Hexagonal Zr5MoC2N4 from first principles

Zr5MoC2N4 was modelled from Zr5TaC2N4 (P-6m2; itself made from ZrN by substitution) by replacing Ta by Mo.

Method
We optimised the atoms and lattice with plane-wave r2SCAN in our DFT code, keeping the symmetry. For comparison we relaxed it with PBEsol (our DFT code).

Computing times, on virtual CPUs of a shared AMD EPYC server
Method | k-points | One run
r2SCAN (our DFT code) | 11×11×2 | 76 s on 1 CPU
PBEsol (our DFT code) | 11×11×2 | 45 s on 1 CPU
OFR2 (VASP) | 11×11×2 | not given
r2SCAN+SOC (our DFT code) | 11×11×2 | 2.2 min on 1 CPU
HSE06 (our DFT code) | 10×10×2 | 83 s on 4 CPUs
PBEsol+DMFT (w2dynamics) | 14×14×2 | not given
One run is the wall time to compute the 12-atom cell from scratch, at fixed geometry with those k-points, plus any analysis of its bands, orbitals and charges, which differs between methods. DMFT's k-points and times are for primitive cells, which can have fewer atoms, and one run covers its bands and all the iterations of its loop.

The formation energy's elemental references include diamond-cubic C. The resistivity is only the part that phonons cause in a perfect, ordered crystal, by the Boltzmann equation with harmonic phonons and no thermal expansion. In tests, half of 74 compounds measured 1.1 to 2 times r2SCAN's value, or 1.2 to 2.1 times PBEsol's, in part from their defects. A quarter measured more, carbides often several times as much, and a few about a third less than was computed. The mean over directions is the inverse of the mean conductivity, and is near a polycrystal's value.

Structure
The crystal is hexagonal (P-6m2). Its primitive cell in POSCAR format:
Zr5MoC2N4
1.0
3.1669 0 0
-1.5835 2.7426 0
0 0 16.6079
C N Zr Mo
2 4 5 1
Direct
0 0 0.2527
0 0 0.7473
0 0 0.9182
0 0 0.0818
0 0 0.4267
0 0 0.5733
0.3333 0.6667 0
0.6667 0.3333 0.168
0.3333 0.6667 0.3301
0.3333 0.6667 0.6699
0.6667 0.3333 0.832
0.6667 0.3333 0.5

Properties
Formation energy (eV/atom): r2SCAN gives −1.248, PBEsol gives −1.221
Volume per atom (Å³): r2SCAN gives 12.02, PBEsol gives 11.74
Resistivity from phonons at 300 K (mean over directions), in μΩ cm: r2SCAN gives 49.6, PBEsol gives 44.9
Bulk modulus (GPa): PBEsol gives 257

It has no band gap in r2SCAN. It has none in HSE06 either. Dynamical mean-field theory (PBEsol+DMFT in w2dynamics; U = 3.7 eV and J = 0.53 eV on Mo d; a static U of 6 eV on N p) describes the paramagnet at 600 K. Such results depend on U and J, and some true Mott insulators stay metals. The paramagnet is a Fermi liquid. It has a mass enhancement of 1.1 and no large unscreened d moment.

Stability
At 0 K, r2SCAN finds no imaginary vibration in a supercell of 600 atoms.